Relaxed structures: B2NP

In B2NP, every P atom was replaced by As or Sb. Each began in the structure of B2NP, and the atoms and the lattice relaxed within its symmetry.

B2NAs (Amm2), unstable to distortion according to a learned potential, relaxed in PBE+D3(BJ) (GPAW):
{"group": "Amm2", "cell": {"a": 2.91, "b": 6.677, "c": 5.195}, "sites": [["As", "2b", 0.5, 0, 0.7541], ["B", "2a", 0, 0, 0.5285], ["B", "2b", 0.5, 0, 0.1326], ["N", "2a", 0, 0, 0.2515]]}

B2NSb (Amm2), unstable to distortion according to a learned potential, relaxed in PBE+D3(BJ) (GPAW):
{"group": "Amm2", "cell": {"a": 2.953, "b": 6.502, "c": 5.659}, "sites": [["B", "2a", 0, 0, 0.5039], ["B", "2b", 0.5, 0, 0.1459], ["N", "2a", 0, 0, 0.2535], ["Sb", "2b", 0.5, 0, 0.7634]]}

B2NAs (Pmm2), held on the lattice of B2NP, relaxed in PBE+D3(BJ) (GPAW):
{"group": "Pmm2", "cell": {"a": 2.826, "b": 6.703, "c": 5.036}, "sites": [["As", "1c", 0.5, 0, 0.756], ["As", "1d", 0.5, 0.5, 0.2577], ["B", "1a", 0, 0, 0.5274], ["B", "1b", 0, 0.5, 0.0291], ["B", "1c", 0.5, 0, 0.1322], ["B", "1d", 0.5, 0.5, 0.6339], ["N", "1a", 0, 0, 0.2476], ["N", "1b", 0, 0.5, 0.7493]]}
